Computed properties of ZrTi3Bi2P2 (P3m1)

This crystal was built from HfTi3Bi2P2 (P3m1) by replacing Hf by Zr.

The geometry is from r2SCAN (VASP, 450 eV cutoff) under symmetry constraints. Values from PBEsol (VASP) and the machine-learned potential PET-MAD-S 1.6 follow a separate relaxation.

Computing times, on virtual CPUs of a shared AMD EPYC server
Method | k-points | One run
r2SCAN (VASP) | 12×12×3 | not given
PBEsol (VASP) | 12×12×3 | not given
HSE06 (our DFT code) | 10×10×3 | 65 s on 6 CPUs
HSE12s (our DFT code) | 10×10×3 | 60 s on 6 CPUs
PET-MAD-S 1.6 | n/a | under 1 s on 1 CPU
One run is the wall time to compute the 8-atom cell from scratch, at fixed geometry with those k-points, plus any analysis of its bands, orbitals and charges, which differs between methods.

The formation energy's elemental references include orthorhombic P. Optical values are for the mean permittivity over polarisations, from direct transitions, broadened by 0.1 eV or more, and lack excitons, local fields and phonons. They have a k-mesh of their own (18×18×4), which can leave them a few per cent off. Free electrons have Gaussian fillings of 0.2 eV here, and an assumed damping of 0.1 eV. In tests on known metals, the reflectance of orange or red light was typically 5 points off, but up to 30 in coloured ones such as copper and gold. In tests on known crystals, the index and extinction at 193 nm were typically 0.1 off, and at times 0.6.

Property | Method and value
Formation energy (eV/atom) | r2SCAN gives −0.913, PBEsol gives −0.891, PET-MAD-S 1.6 gives −0.936
Volume per atom (Å³) | r2SCAN gives 19.61, PBEsol gives 19.02, PET-MAD-S 1.6 gives 19.50
Reflectance at 589 nm (%) | r2SCAN gives 46.4, PBEsol gives 47.1
Refractive index at 589 nm | r2SCAN gives 3.35, PBEsol gives 3.41
Extinction coefficient at 193 nm | r2SCAN gives 2.20, PBEsol gives 2.22
Bulk modulus (GPa) | PET-MAD-S 1.6 gives 105

It has no band gap in r2SCAN, and the states at the Fermi level are mainly Ti d. It has none in HSE06 or HSE12s either.

At 0 K, PBEsol in our DFT code finds no imaginary vibration at the zone centre.

The crystal is trigonal (P3m1). Its primitive cell in fractional coordinates:
a, b, c = 3.728, 3.728, 13.033 Å; α, β, γ = 90°, 90°, 120°
P 0.6667 0.3333 0.4071
P 0.6667 0.3333 0.8922
Ti 0 0 0.314
Ti 0.3333 0.6667 0.5001
Ti 0.3333 0.6667 0.8013
Zr 0 0 0.0009
Bi 0 0 0.6507
Bi 0.3333 0.6667 0.1653